Relaxed structures: Ca4RhAg3

In Ca4RhAg3, one Rh atom in 4 was replaced by Fe or Pd. All runs used one cell of 32 atoms, in which the atoms and the lattice relaxed.

Fe substituting for Rh in Ca4RhAg3 (R-3m), 1 in 4, spin-polarized, relaxed in r2SCAN:
{"group": "R-3m", "cell": {"a": 10.269, "c": 25.173}, "sites": [["Ag", "3b", 0, 0, 0.5], ["Ag", "6c", 0, 0, 0.2485], ["Ag", "9d", 0, 0.5, 0.5], ["Ag", "18h", 0.0102, 0.5051, 0.7495], ["Ca", "6c", 0, 0, 0.1252], ["Ca", "6c", 0, 0, 0.3717], ["Ca", "18h", 0.0049, 0.5025, 0.1192], ["Ca", "18h", 0.0122, 0.5061, 0.3711], ["Fe", "3a", 0, 0, 0], ["Rh", "9e", 0, 0.5, 0]]}

Fe substituting for Rh in Ca4RhAg3 (R-3m), 1 in 4, spin-polarized, relaxed in PBEsol:
{"group": "R-3m", "cell": {"a": 10.138, "c": 24.761}, "sites": [["Ag", "3b", 0, 0, 0.5], ["Ag", "6c", 0, 0, 0.2481], ["Ag", "9d", 0, 0.5, 0.5], ["Ag", "18h", 0.0053, 0.5027, 0.75], ["Ca", "6c", 0, 0, 0.1227], ["Ca", "6c", 0, 0, 0.3711], ["Ca", "18h", 0.003, 0.5015, 0.1195], ["Ca", "18h", 0.0079, 0.5039, 0.3711], ["Fe", "3a", 0, 0, 0], ["Rh", "9e", 0, 0.5, 0]]}

Pd substituting for Rh in Ca4RhAg3 (R-3m), 1 in 4, relaxed in r2SCAN:
{"group": "R-3m", "cell": {"a": 10.256, "c": 25.009}, "sites": [["Ag", "3b", 0, 0, 0.5], ["Ag", "6c", 0, 0, 0.2483], ["Ag", "9d", 0, 0.5, 0.5], ["Ag", "18h", 0.0002, 0.5001, 0.2478], ["Ca", "6c", 0, 0, 0.1211], ["Ca", "6c", 0, 0, 0.3705], ["Ca", "18h", 0.0004, 0.5002, 0.119], ["Ca", "18h", 0.0048, 0.5024, 0.3701], ["Pd", "3a", 0, 0, 0], ["Rh", "9e", 0, 0.5, 0]]}

Pd substituting for Rh in Ca4RhAg3 (R-3m), 1 in 4, relaxed in PBEsol:
{"group": "R-3m", "cell": {"a": 10.136, "c": 24.715}, "sites": [["Ag", "3b", 0, 0, 0.5], ["Ag", "6c", 0, 0, 0.2485], ["Ag", "9d", 0, 0.5, 0.5], ["Ag", "18h", 0.0002, 0.5001, 0.2481], ["Ca", "6c", 0, 0, 0.1213], ["Ca", "6c", 0, 0, 0.3708], ["Ca", "18h", 0.0004, 0.5002, 0.1193], ["Ca", "18h", 0.0045, 0.5022, 0.3705], ["Pd", "3a", 0, 0, 0], ["Rh", "9e", 0, 0.5, 0]]}
